Relaxed structures: MnFe5Al6

Shear strain was applied to MnFe5Al6 between [110] and [001]. The strain is the decrease of the right angle between them, in hundredths of a radian. Only the atoms relaxed in the strained cells.

MnFe5Al6 (P4/mmm), spin-polarized, relaxed in PBEsol (GPAW):
{"group": "P4/mmm", "cell": {"a": 2.856, "c": 17.366}, "sites": [["Al", "2h", 0.5, 0.5, 0.0821], ["Al", "2h", 0.5, 0.5, 0.2471], ["Al", "2h", 0.5, 0.5, 0.4087], ["Fe", "1a", 0, 0, 0], ["Fe", "2g", 0, 0, 0.1645], ["Fe", "2g", 0, 0, 0.329], ["Mn", "1b", 0, 0, 0.5]]}

MnFe5Al6 (P4/mmm), +1.12% shear strain between [110] and [001], spin-polarized, relaxed in PBEsol (GPAW):
{"group": "C2/m", "cell": {"a": 4.039, "b": 4.039, "c": 17.365, "beta": 90.64}, "sites": [["Al", "4i", 0.0001, 0.5, 0.0821], ["Al", "4i", 0.0002, 0.5, 0.2471], ["Al", "4i", 0.0007, 0.5, 0.4087], ["Fe", "2a", 0, 0, 0], ["Fe", "4i", 0.0002, 0, 0.1645], ["Fe", "4i", 0.0004, 0, 0.329], ["Mn", "2c", 0, 0, 0.5]]}

MnFe5Al6 (P4/mmm), +2.25% shear strain between [110] and [001], spin-polarized, relaxed in PBEsol (GPAW):
{"group": "C2/m", "cell": {"a": 4.039, "b": 4.039, "c": 17.366, "beta": 91.29}, "sites": [["Al", "4i", 0.0002, 0.5, 0.0821], ["Al", "4i", 0.0004, 0.5, 0.2471], ["Al", "4i", 0.0014, 0.5, 0.4087], ["Fe", "2a", 0, 0, 0], ["Fe", "4i", 0.0004, 0, 0.1645], ["Fe", "4i", 0.0008, 0, 0.329], ["Mn", "2c", 0, 0, 0.5]]}

MnFe5Al6 (P4/mmm), +3.38% shear strain between [110] and [001], spin-polarized, relaxed in PBEsol (GPAW):
{"group": "C2/m", "cell": {"a": 4.039, "b": 4.039, "c": 17.368, "beta": 91.94}, "sites": [["Al", "4i", 0.0004, 0.5, 0.0821], ["Al", "4i", 0.0007, 0.5, 0.2471], ["Al", "4i", 0.0021, 0.5, 0.4086], ["Fe", "2a", 0, 0, 0], ["Fe", "4i", 0.0006, 0, 0.1645], ["Fe", "4i", 0.0012, 0, 0.329], ["Mn", "2c", 0, 0, 0.5]]}
